Relaxed structures: Ba3Pd4Au4

One point defect at a time was put into Ba3Pd4Au4: Ba vacancy; Au vacancy; H interstitial. The perfect cell has 33 atoms. Its lattice was held, and the atoms relaxed.

Ba3Pd4Au4 (I-42m), relaxed in r2SCAN:
{"group": "I-42m", "cell": {"a": 8.215, "c": 8.215}, "sites": [["Au", "8i", 0.1981, 0.1981, 0.8021], ["Ba", "2b", 0, 0, 0.5], ["Ba", "4c", 0, 0.5, 0], ["Pd", "8i", 0.1186, 0.1186, 0.1188]]}

A neutral Ba vacancy in Ba3Pd4Au4 (I-42m), 33-atom cell, relaxed in r2SCAN:
{"group": "I222", "cell": {"a": 8.215, "b": 8.215, "c": 24.645}, "sites": [["Au", "8k", 0.1764, 0.2269, 0.6021], ["Au", "8k", 0.205, 0.1906, 0.9343], ["Au", "8k", 0.2279, 0.1828, 0.2726], ["Ba", "2b", 0, 0.5, 0.5], ["Ba", "2c", 0, 0, 0.5], ["Ba", "4i", 0, 0, 0.1689], ["Ba", "4j", 0, 0.5, 0.1251], ["Ba", "4j", 0, 0.5, 0.3161], ["Pd", "8k", 0.1115, 0.1241, 0.7067], ["Pd", "8k", 0.1153, 0.1218, 0.0398], ["Pd", "8k", 0.1242, 0.1089, 0.3743]]}

A neutral Ba vacancy in Ba3Pd4Au4 (I-42m), 33-atom cell, relaxed in PBEsol:
{"group": "I222", "cell": {"a": 8.126, "b": 8.126, "c": 24.379}, "sites": [["Au", "8k", 0.1746, 0.2729, 0.8982], ["Au", "8k", 0.2058, 0.3122, 0.5663], ["Au", "8k", 0.2255, 0.3175, 0.2279], ["Ba", "2a", 0, 0, 0], ["Ba", "2d", 0, 0.5, 0], ["Ba", "4i", 0, 0, 0.1837], ["Ba", "4i", 0, 0, 0.3745], ["Ba", "4j", 0, 0.5, 0.3311], ["Pd", "8k", 0.1105, 0.3746, 0.7934], ["Pd", "8k", 0.1152, 0.3771, 0.4605], ["Pd", "8k", 0.1261, 0.3929, 0.1256]]}

A neutral Au vacancy in Ba3Pd4Au4 (I-42m), 33-atom cell, relaxed in r2SCAN:
32
Lattice="0 0 -8.2151 -8.2147 0 0 4.1073 12.3226 -4.1075" pbc="T T T"
Pd -3.136 11.386 -11.367
Au 2.509 10.621 -10.728
Au -1.601 9.879 -9.889
Au 1.444 6.331 -9.66
Pd 0.968 9.157 -9.183
Pd -1.074 7.314 -9.088
Ba -4.232 8.032 -8.484
Ba -4.356 3.942 -8.251
Ba -3.735 12.079 -8.051
Ba -0.265 4.125 -7.938
Pd -1.018 0.956 -7.193
Pd -1.002 9.419 -7.214
Pd 0.872 7.315 -7.14
Au -6.566 1.617 -6.56
Au 1.674 9.879 -6.615
Au -1.759 6.891 -6.46
Au -2.409 2.703 -5.801
Au -5.794 5.794 -5.677
Pd -5.066 3.202 -5.104
Pd 3.148 11.391 -5.08
Pd -3.17 5.205 -5.045
Ba -3.729 0.073 -4.488
Ba -0.165 12.078 -4.484
Ba -3.857 8.436 -4.362
Ba 0.264 8.031 -3.984
Ba 0.035 3.942 -3.848
Pd -3.111 3.202 -3.148
Pd -5.131 5.085 -3.085
Au -5.607 2.218 -2.608
Au -2.54 5.796 -2.422
Au -1.656 1.625 -1.64
Pd -7.276 1.062 -0.939

A neutral Au vacancy in Ba3Pd4Au4 (I-42m), 33-atom cell, relaxed in PBEsol:
32
Lattice="0 0 -8.1265 -8.1257 0 0 4.0629 12.1897 -4.0632" pbc="T T T"
Pd -3.098 11.255 -11.252
Au 2.484 10.505 -10.616
Au -1.58 9.774 -9.777
Au 1.428 6.277 -9.554
Pd 0.958 9.054 -9.085
Pd -1.071 7.236 -8.985
Ba -4.185 7.954 -8.39
Ba -4.302 3.908 -8.159
Ba -3.701 11.96 -7.975
Ba -0.252 4.077 -7.858
Pd -1.003 0.943 -7.119
Pd 0.857 7.237 -7.055
Pd -0.995 9.319 -7.133
Au -6.499 1.593 -6.488
Au 1.65 9.775 -6.547
Au -1.74 6.813 -6.39
Au -2.381 2.672 -5.74
Au -5.731 5.727 -5.613
Pd -5.006 3.162 -5.056
Pd -3.139 5.151 -4.988
Pd 3.122 11.26 -5.031
Ba -3.693 0.072 -4.436
Ba -0.153 11.958 -4.429
Ba -3.823 8.332 -4.31
Ba 0.257 7.951 -3.942
Ba 0.032 3.908 -3.81
Pd -3.071 3.164 -3.118
Pd -5.082 5.018 -3.046
Au -5.547 2.21 -2.578
Au -2.515 5.731 -2.398
Au -1.639 1.602 -1.617
Pd -7.193 1.046 -0.933

A neutral H interstitial in Ba3Pd4Au4 (I-42m), 33-atom cell, relaxed in r2SCAN:
34
Lattice="0 0 -8.2151 -8.2147 0 0 4.1073 12.3226 -4.1075" pbc="T T T"
Pd -3.131 11.396 -11.303
Au 2.508 10.776 -10.529
Au 1.643 6.674 -9.874
Au -1.618 9.873 -9.83
Pd -0.973 7.271 -9.215
Pd 0.964 9.228 -9.121
Ba -0.004 4.104 -8.388
Ba -4.121 4.119 -8.187
Ba -4.134 0.001 -8.105
Ba -4.11 8.213 -8.148
Pd -0.986 1.021 -7.224
Pd 0.94 7.194 -7.25
Pd -1.047 9.145 -7.226
Au -1.65 6.489 -6.66
Au -6.617 1.702 -6.611
Au 1.55 9.791 -6.6
Au -2.544 2.463 -5.718
Au -5.723 5.784 -5.704
Au -2.488 10.659 -5.666
Pd -5.116 3.156 -5.054
Pd -3.147 5.085 -5.058
Pd 3.105 11.324 -5
H 1.873 10.14 -4.9
Ba -0.021 4.091 -4.257
Ba -0.137 8.124 -4.152
Ba -8.174 0.038 -4.072
Ba -4.122 0.033 -4.032
Ba -4.179 8.222 -3.978
Pd -3.166 3.134 -3.106
Pd -5.086 5.093 -3.102
Au -5.796 2.512 -2.461
Au -2.456 5.719 -2.479
Au -1.685 1.587 -1.618
Pd -7.277 0.947 -0.981

A neutral H interstitial in Ba3Pd4Au4 (I-42m), 33-atom cell, relaxed in PBEsol:
34
Lattice="0 0 -8.1265 -8.1257 0 0 4.0629 12.1897 -4.0632" pbc="T T T"
Pd -3.096 11.274 -11.182
Au 2.476 10.651 -10.447
Au 1.631 6.613 -9.765
Au -1.61 9.763 -9.716
Pd -0.962 7.19 -9.121
Pd 0.95 9.138 -9.023
Ba 0.007 4.064 -8.309
Ba -4.068 4.077 -8.099
Ba -4.074 8.128 -8.052
Ba -4.086 0.01 -8.012
Pd -0.978 1.01 -7.15
Pd 0.932 7.117 -7.173
Pd -1.04 9.04 -7.146
Au -1.631 6.415 -6.598
Au -6.55 1.684 -6.543
Au 1.52 9.682 -6.504
Au -2.527 2.424 -5.652
Au -5.656 5.725 -5.64
Au -2.449 10.554 -5.603
Pd -5.066 3.126 -5.002
Pd -3.108 5.025 -5.007
Pd 3.084 11.208 -4.967
H 1.853 10.031 -4.803
Ba -0.022 4.04 -4.223
Ba -0.137 8.025 -4.095
Ba -8.1 0.034 -4.037
Ba -4.094 0.025 -3.978
Ba -4.119 8.133 -3.934
Pd -3.134 3.094 -3.075
Pd -5.029 5.044 -3.068
Au -2.426 5.647 -2.454
Au -5.731 2.493 -2.437
Au -1.659 1.575 -1.6
Pd -7.193 0.944 -0.974
